Relaxed structures: Ta3NbC4

Films of Ta3NbC4 with (010) faces were cut to different thicknesses. Each has the bulk's composition, and bare surfaces. Indices refer to the conventional cell of the ordered crystal (C2/m). On the cubic axes of the simpler crystal in which Nb and Ta aren't told apart, (010) is of the type {110}. The in-plane lattice was held at the bulk's, and all atoms relaxed.

Ta3NbC4 (C2/m), relaxed in r2SCAN (VASP):
{"group": "C2/m", "cell": {"a": 10.485, "b": 3.161, "c": 5.48, "beta": 100.06}, "sites": [["C", "4i", 0.1256, 0.5, 0.3777], ["C", "4i", 0.1266, 0, 0.873], ["Nb", "2b", 0, 0.5, 0], ["Ta", "2c", 0, 0, 0.5], ["Ta", "4i", 0.2487, 0, 0.2484]]}

Ta3NbC4 (C2/m), relaxed in PBEsol (Quantum ESPRESSO):
{"group": "C2/m", "cell": {"a": 10.415, "b": 3.139, "c": 5.443, "beta": 100.05}, "sites": [["C", "4i", 0.1255, 0.5, 0.3772], ["C", "4i", 0.1263, 0, 0.8734], ["Nb", "2b", 0, 0.5, 0], ["Ta", "2c", 0, 0, 0.5], ["Ta", "4i", 0.2489, 0, 0.2487]]}

The (010) surface of Ta3NbC4 (C2/m), 4.7 Å film, relaxed in r2SCAN (VASP):
24
Lattice="5.4799 -0.0001 0 -1.8303 10.3237 0 0 0 16.142" pbc="T T F"
C 1.849 1.306 6.498
C 0.005 3.861 6.472
C 3.645 6.462 6.472
C 1.801 9.018 6.498
Nb 0 0 6.67
Ta 3.639 2.603 6.672
Ta 1.825 5.162 6.655
Ta 0.01 7.72 6.672
Ta 2.74 0 8.071
C 4.554 1.303 8.071
Ta 0.9 2.577 8.071
C 2.712 3.896 8.071
Nb -0.915 5.162 8.071
C 0.938 6.427 8.071
Ta 2.749 7.747 8.071
C -0.904 9.021 8.071
Nb 0 0 9.472
Ta 3.639 2.603 9.47
Ta 1.825 5.162 9.487
Ta 0.01 7.72 9.47
C 1.849 1.306 9.644
C 1.801 9.018 9.644
C 0.005 3.861 9.67
C 3.645 6.462 9.67

The (010) surface of Ta3NbC4 (C2/m), 4.7 Å film, relaxed in PBEsol (Quantum ESPRESSO):
24
Lattice="5.4425 0 0 -1.8175 10.2547 0 0 0 16.142" pbc="T T F"
C 1.832 1.294 6.504
C 0.006 3.838 6.481
C 3.619 6.417 6.481
C 1.793 8.96 6.504
Nb 0 0 6.665
Ta 3.621 2.58 6.666
Ta 1.812 5.127 6.658
Ta 0.003 7.674 6.666
Ta 2.721 0 8.071
C 4.527 1.29 8.071
Ta 0.898 2.56 8.071
C 2.705 3.859 8.071
Nb -0.909 5.127 8.071
C 0.92 6.396 8.071
Ta 2.727 7.695 8.071
C -0.902 8.965 8.071
Nb 0 0 9.477
Ta 3.621 2.58 9.476
Ta 1.812 5.127 9.484
Ta 0.003 7.674 9.476
C 1.832 1.294 9.638
C 1.793 8.96 9.638
C 0.006 3.838 9.661
C 3.619 6.417 9.661

The (010) surface of Ta3NbC4 (C2/m), 6.3 Å film, relaxed in r2SCAN (VASP):
32
Lattice="5.4799 -0.0001 0 -1.8303 10.3237 0 0 0 17.713" pbc="T T F"
C 1.847 1.311 6.5
C -0.001 3.875 6.504
C 3.65 6.449 6.504
C 1.802 9.012 6.5
Nb 0 0 6.655
Ta 3.639 2.605 6.675
Ta 1.825 5.162 6.687
Ta 0.01 7.719 6.675
Ta 2.74 0 7.944
C 4.548 1.312 8.005
Ta 0.898 2.577 7.965
C 2.729 3.873 8.038
Nb -0.915 5.162 8.01
C 0.921 6.45 8.038
Ta 2.751 7.747 7.965
C -0.899 9.012 8.005
Nb 0 0 9.703
C 1.836 1.289 9.675
Ta 3.667 2.585 9.748
C 0.016 3.85 9.708
C 3.633 6.474 9.708
Ta -0.017 7.739 9.748
C 1.814 9.035 9.675
Ta 1.825 5.162 9.769
Ta 2.74 0 11.026
Ta 0.925 2.557 11.038
Ta 2.724 7.766 11.038
Nb -0.915 5.162 11.058
C 4.565 1.287 11.209
C 2.718 3.85 11.213
C 0.932 6.473 11.213
C -0.916 9.036 11.209

The (010) surface of Ta3NbC4 (C2/m), 6.3 Å film, relaxed in PBEsol (Quantum ESPRESSO):
32
Lattice="5.4425 0 0 -1.8175 10.2547 0 0 0 17.713" pbc="T T F"
C 1.831 1.299 6.5
C 0 3.849 6.502
C 3.625 6.406 6.502
C 1.794 8.955 6.5
Nb 0 0 6.663
Ta 3.618 2.584 6.684
Ta 1.812 5.127 6.694
Ta 0.007 7.67 6.684
Ta 2.721 0 7.975
C 4.52 1.299 8.028
Ta 0.895 2.561 7.993
Nb -0.909 5.127 8.035
Ta 2.73 7.693 7.993
C -0.895 8.955 8.028
C 2.713 3.847 8.06
C 0.912 6.408 8.06
Nb 0 0 9.678
C 1.821 1.281 9.653
Ta 3.639 2.566 9.72
C 0.014 3.828 9.685
Ta 1.812 5.127 9.738
C 3.611 6.427 9.685
Ta -0.014 7.689 9.72
C 1.804 8.974 9.653
Ta 2.721 0 11.019
Ta 0.916 2.543 11.029
Nb -0.909 5.127 11.05
Ta 2.709 7.712 11.029
C 4.534 1.279 11.211
C 2.703 3.828 11.213
C 0.922 6.427 11.213
C -0.909 8.976 11.211

The (010) surface of Ta3NbC4 (C2/m), 7.9 Å film, relaxed in r2SCAN (VASP):
40
Lattice="5.4799 -0.0001 0 -1.8303 10.3237 0 0 0 19.284" pbc="T T F"
C 1.86 1.306 6.489
C 0.014 3.862 6.483
C 3.635 6.462 6.483
C 1.789 9.018 6.489
Nb 0 0 6.678
Ta 3.628 2.587 6.681
Ta 1.825 5.162 6.682
Ta 0.022 7.736 6.681
Nb -0.915 5.162 7.934
Ta 2.74 0 7.962
C 4.55 1.306 8.035
Ta 0.894 2.573 7.956
C 2.725 3.87 8.049
C 0.925 6.453 8.049
Ta 2.755 7.75 7.956
C -0.9 9.017 8.035
Nb 0 0 9.642
C 1.829 1.294 9.642
Ta 3.657 2.59 9.642
C 0.01 3.858 9.642
Ta 1.825 5.162 9.642
C 3.64 6.466 9.642
Ta -0.007 7.733 9.642
C 1.82 9.029 9.642
C 4.55 1.306 11.249
C 2.725 3.87 11.235
C 0.925 6.453 11.235
C -0.9 9.017 11.249
Ta 2.74 0 11.322
Ta 0.894 2.573 11.328
Ta 2.755 7.75 11.328
Nb -0.915 5.162 11.35
Nb 0 0 12.606
Ta 3.628 2.587 12.603
Ta 1.825 5.162 12.602
Ta 0.022 7.736 12.603
C 1.86 1.306 12.795
C 0.014 3.862 12.801
C 3.635 6.462 12.801
C 1.789 9.018 12.795

The (010) surface of Ta3NbC4 (C2/m), 7.9 Å film, relaxed in PBEsol (Quantum ESPRESSO):
40
Lattice="5.4425 0 0 -1.8175 10.2547 0 0 0 19.284" pbc="T T F"
C 1.84 1.293 6.501
C 0.01 3.835 6.489
C 3.615 6.419 6.489
C 1.785 8.961 6.501
Nb 0 0 6.693
Ta 3.615 2.575 6.696
Ta 1.812 5.127 6.699
Ta 0.01 7.68 6.696
Ta 2.721 0 7.984
Ta 0.894 2.557 7.982
Nb -0.909 5.127 7.972
Ta 2.731 7.698 7.982
C 4.522 1.295 8.052
C 2.71 3.845 8.064
C 0.915 6.41 8.064
C -0.897 8.96 8.052
Nb 0 0 9.642
C 1.819 1.285 9.642
Ta 3.63 2.572 9.642
C 0.01 3.834 9.642
Ta 1.812 5.127 9.642
C 3.615 6.421 9.642
Ta -0.005 7.682 9.642
C 1.806 8.969 9.642
C 4.522 1.295 11.232
C 2.71 3.845 11.22
C 0.915 6.41 11.22
C -0.897 8.96 11.232
Ta 2.721 0 11.3
Ta 0.894 2.557 11.302
Nb -0.909 5.127 11.312
Ta 2.731 7.698 11.302
Nb 0 0 12.591
Ta 3.615 2.575 12.588
Ta 1.812 5.127 12.585
Ta 0.01 7.68 12.588
C 1.84 1.293 12.783
C 0.01 3.835 12.795
C 3.615 6.419 12.795
C 1.785 8.961 12.783
